Zn2Ge2AsP3 (C2)

This crystal was built from ZnGeP2 (I-42d) by replacing 25% of the P by As in an ordered pattern.

Method
The geometry is from PBE (420 eV cutoff) under symmetry constraints. Single-point runs followed with the hybrid HSEsol. Values from the machine-learned potential SevenNet-l3i5 follow a separate relaxation.

Computing times, on virtual CPUs of a shared Intel Xeon (Granite Rapids) server
Method | k-points | One run
PBE | 7×7×7 | 3.5 min on 1 CPU
r2SCAN+D3(BJ) | 7×7×7 | 3.8 min on 1 CPU
HSEsol | 4×4×4 | 5.1 min on 2 CPUs
SevenNet-l3i5 | n/a | under 1 s on 1 CPU
One run is the wall time to compute the 8-atom cell from scratch, at fixed geometry with those k-points, plus any analysis of its bands, orbitals and charges, which differs between methods.

The formation energy's elemental references include orthorhombic P.

Structure
The crystal is monoclinic (C2). Its primitive cell in JSON:
{"lattice_angstrom": [[2.774, 2.7745, 5.4786], [-2.7971, -2.7745, 5.4903], [2.7971, -2.7745, -5.4903]], "species": ["As", "P", "P", "P", "Zn", "Zn", "Ge", "Ge"], "fractional": [[0.625, 0.6274, 0.5024], [0.8694, 0.3722, 0.9919], [0.3806, 0.8726, 0.0028], [0.125, 0.1259, 0.5009], [0.2352, 0.753, 0.4973], [0.0148, 0.012, 0.0177], [0.7534, 0.2422, 0.4982], [0.4966, 0.4948, 0.9887]]}

Properties
Band gap (eV): PBE gives 0.86, HSEsol gives 1.64
Formation energy (eV/atom): PBE gives −0.212, SevenNet-l3i5 gives −0.206
Volume per atom (Å³): PBE gives 21.19, SevenNet-l3i5 gives 21.23
Bulk modulus (GPa): PBE gives 70, SevenNet-l3i5 gives 69
Harmonic-mean electron mass (m_e): PBE gives 0.070

In PBE the gap is direct; the valence edge is mainly P p and As p.

Stability
At 0 K, PBE finds no imaginary vibration at the zone centre. Its PBE energy of mixing from ZnGeP2 and ZnGeAs2 in the I-42d structure is +4 meV/atom.